Computed properties of GaNb2AsS4 (P-3m1)

GaNb2AsS4 was derived from InNb2AsS4 (P-3m1; itself made from TaSnS2 by substitution) by replacing In by Ga.

GPAW relaxed the cell in PBE, with GPAW's PBE PAW data sets, plane waves to 550 eV, Gaussian smearing of 0.1 eV. A copy was also relaxed with the machine-learned potential PET-OMat-S.

Computing times, on virtual CPUs of a shared server
Method | k-points | One run
PBE (GPAW) | 13×13×2 | 2.2 min on 2 CPUs
LAK (VASP) | 13×13×2 | not given
PET-OMat-S | n/a | under 1 s on 1 CPU
One run is the wall time to compute the 8-atom cell from scratch, at fixed geometry with those k-points, plus any analysis of its bands, orbitals and charges, which differs between methods.

A machine-learned potential finds that this structure, once disturbed, distorts and gains at least 74 meV per atom. The density of states is a broadened average over interpolated bands, and can be 20% or more from the value at the Fermi level itself. In a related crystal, the density of states at E_F still moved on a denser k-mesh. The formation energy's elemental references include the S8 molecule.

Formation energy (eV/atom): PBE gives −0.768, PET-OMat-S gives −0.714
Volume per atom (Å³): PBE gives 19.80, PET-OMat-S gives 19.95
Bulk modulus (GPa): PET-OMat-S gives 71
Density of states at E_F (states/eV per atom): PBE gives 0.38

It has no band gap in PBE.

At 0 K, PET-OMat-S finds it unstable, with imaginary vibration at the zone centre (down to 38i cm⁻¹).

The crystal is trigonal (P-3m1). Its primitive cell in POSCAR format:
GaNb2AsS4
1.0
3.2936 0 0
-1.6468 2.8523 0
0 0 16.8583
S As Nb Ga
4 1 2 1
Direct
0 0 0.348
0 0 0.8387
0 0 0.1613
0 0 0.652
0 0 0.5
0.6667 0.3333 0.7453
0.3333 0.6667 0.2547
0 0 0